Relaxed structures: Na3SbSe4

Films of Na3SbSe4 with (001) faces were cut to different thicknesses. Each has the bulk's composition, and bare surfaces. The in-plane lattice was held at the bulk's, and all atoms relaxed.

The (001) surface of Na3SbSe4 (I-43m), 7.4 Å film, relaxed in PBEsol:
16
Lattice="7.4068 0 0 0 7.4068 0 0 0 19.591" pbc="T T F"
Se 5.219 2.187 6.425
Se 2.187 5.219 6.425
Sb 3.703 3.703 7.67
Na 3.703 0 7.837
Na 0 3.703 7.837
Na 0 0 8.327
Se 2.245 2.245 9.141
Se 5.162 5.162 9.141
Se 5.948 1.458 10.45
Se 1.458 5.948 10.45
Na 3.703 3.703 11.264
Na 3.703 0 11.754
Na 0 3.703 11.754
Sb 0 0 11.921
Se 1.516 1.516 13.166
Se 5.891 5.891 13.166

The (001) surface of Na3SbSe4 (I-43m), 11.1 Å film, relaxed in PBEsol:
24
Lattice="7.4068 0 0 0 7.4068 0 0 0 23.2944" pbc="T T F"
Se 5.194 2.212 6.472
Se 2.212 5.194 6.472
Sb 3.703 3.703 7.782
Na 3.703 0 7.902
Na 0 3.703 7.902
Na 0 0 8.111
Se 2.244 2.244 9.236
Se 5.163 5.163 9.236
Se 5.952 1.455 10.22
Se 1.455 5.952 10.22
Sb 0 0 11.647
Na 3.703 0 11.647
Na 0 3.703 11.647
Na 3.703 3.703 11.647
Se 1.455 1.455 13.074
Se 5.952 5.952 13.074
Se 5.163 2.244 14.058
Se 2.244 5.163 14.058
Na 0 0 15.183
Na 3.703 0 15.392
Na 0 3.703 15.392
Sb 3.703 3.703 15.512
Se 2.212 2.212 16.822
Se 5.194 5.194 16.822

The (001) surface of Na3SbSe4 (I-43m), 14.8 Å film, relaxed in PBEsol:
32
Lattice="7.4068 0 0 0 7.4068 0 0 0 26.9978" pbc="T T F"
Se 5.198 2.209 6.484
Se 2.209 5.198 6.484
Sb 3.703 3.703 7.787
Na 3.703 0 7.906
Na 0 3.703 7.906
Na 0 0 8.131
Se 2.238 2.238 9.231
Se 5.169 5.169 9.231
Se 5.971 1.436 10.241
Se 1.436 5.971 10.241
Na 3.703 3.703 11.559
Sb 0 0 11.71
Na 3.703 0 11.662
Na 0 3.703 11.662
Se 1.452 1.452 13.131
Se 5.955 5.955 13.131
Se 5.155 2.251 13.866
Se 2.251 5.155 13.866
Na 3.703 0 15.336
Na 0 3.703 15.336
Sb 3.703 3.703 15.288
Na 0 0 15.439
Se 2.267 2.267 16.757
Se 5.14 5.14 16.757
Se 5.941 1.465 17.767
Se 1.465 5.941 17.767
Na 3.703 3.703 18.867
Na 3.703 0 19.092
Na 0 3.703 19.092
Sb 0 0 19.211
Se 1.495 1.495 20.514
Se 5.912 5.912 20.514

The (001) surface of Na3SbSe4 (I-43m), 18.5 Å film, relaxed in PBEsol:
40
Lattice="7.4068 0 0 0 7.4068 0 0 0 30.7011" pbc="T T F"
Se 5.198 2.209 6.485
Se 2.209 5.198 6.485
Sb 3.703 3.703 7.787
Na 3.703 0 7.903
Na 0 3.703 7.903
Na 0 0 8.139
Se 2.239 2.239 9.232
Se 5.168 5.168 9.232
Se 5.968 1.439 10.25
Se 1.439 5.968 10.25
Na 3.703 3.703 11.57
Sb 0 0 11.713
Na 3.703 0 11.659
Na 0 3.703 11.659
Se 1.461 1.461 13.117
Se 5.945 5.945 13.117
Se 5.136 2.271 13.886
Se 2.271 5.136 13.886
Na 0 0 15.351
Na 3.703 0 15.351
Na 0 3.703 15.351
Sb 3.703 3.703 15.351
Se 2.271 2.271 16.815
Se 5.136 5.136 16.815
Se 5.945 1.461 17.584
Se 1.461 5.945 17.584
Sb 0 0 18.988
Na 3.703 0 19.042
Na 0 3.703 19.042
Na 3.703 3.703 19.131
Se 1.439 1.439 20.451
Se 5.968 5.968 20.451
Se 5.168 2.239 21.47
Se 2.239 5.168 21.47
Na 0 0 22.562
Na 3.703 0 22.798
Na 0 3.703 22.798
Sb 3.703 3.703 22.914
Se 2.209 2.209 24.216
Se 5.198 5.198 24.216
